Relaxed structures: Mg2GeSiN4

One point defect at a time was put into Mg2GeSiN4: Mg vacancy (site 1 of 2); Mg vacancy (site 2 of 2). The perfect cell has 32 atoms. Its lattice was held, and the atoms relaxed.

A neutral Mg vacancy (site 1 of 2) in Mg2GeSiN4 (P21), 32-atom cell, spin-polarized, relaxed in PBEsol (Quantum ESPRESSO):
31
Lattice="-5.3925 5.0762 -0.0012 5.3925 5.0762 0.0012 0.0173 -5.0762 -6.5546" pbc="T T T"
N -0.303 -0.839 -6.064
N -0.299 4.304 -5.976
Si -0.356 -2.557 -5.752
Mg 3.138 -0.002 -5.787
Si -0.394 2.56 -5.777
Mg -2.139 0.009 -5.73
N -2.068 2.085 -5.624
N 3.338 2.07 -5.619
N -4.877 2.038 -4.307
N 0.499 2.359 -4.295
Ge -3.092 2.577 -4.127
Ge 2.332 2.583 -4.131
Mg 0.429 4.97 -4.1
N 2.5 -0.678 -4.006
N 2.429 4.436 -3.985
N -2.386 1.893 -2.559
N 3.007 1.889 -2.569
Mg -0.407 7.606 -2.479
Mg -0.422 2.495 -2.443
Ge -2.337 5.118 -2.427
Ge 3.104 5.125 -2.427
N -0.526 4.626 -2.232
N -0.566 -0.522 -2.092
N 2.065 4.62 -0.956
N -3.303 4.62 -0.911
Si 0.421 0.036 -0.785
Mg -3.17 2.537 -0.772
Mg 2.224 2.537 -0.787
Si 0.402 5.112 -0.819
N 0.305 1.764 -0.615
N 0.286 6.843 -0.605

A neutral Mg vacancy (site 2 of 2) in Mg2GeSiN4 (P21), 32-atom cell, spin-polarized, relaxed in PBEsol (Quantum ESPRESSO):
31
Lattice="-5.3925 5.0762 -0.0012 5.3925 5.0762 0.0012 0.0173 -5.0762 -6.5546" pbc="T T T"
N -0.268 4.303 -5.959
N -0.26 -0.785 -5.938
Mg -2.193 -0.056 -5.784
Mg 3.162 0.016 -5.821
Si -0.36 -2.515 -5.73
Si -0.348 2.562 -5.747
N -2.03 2.058 -5.602
N 3.406 2.02 -5.474
N -4.858 2.089 -4.294
N 0.516 2.102 -4.283
Mg 0.427 -0.002 -4.114
Ge -3.073 2.585 -4.134
Ge 2.306 2.595 -4.124
Mg 0.427 5.058 -4.129
N 2.393 -0.643 -4.011
N 2.386 4.437 -3.994
N -2.345 1.869 -2.63
N 3.051 1.894 -2.58
Ge -2.279 5.11 -2.462
Mg -0.444 2.529 -2.408
Ge 3.061 5.115 -2.415
Mg -0.348 7.608 -2.429
N -0.509 -0.432 -2.264
N -0.49 4.62 -2.275
N -3.313 4.845 -0.951
N 2.053 4.568 -0.949
Si 0.358 0.032 -0.807
Mg 2.232 2.46 -0.774
Si 0.38 5.07 -0.804
N 0.255 1.771 -0.597
N 0.157 6.788 -0.613
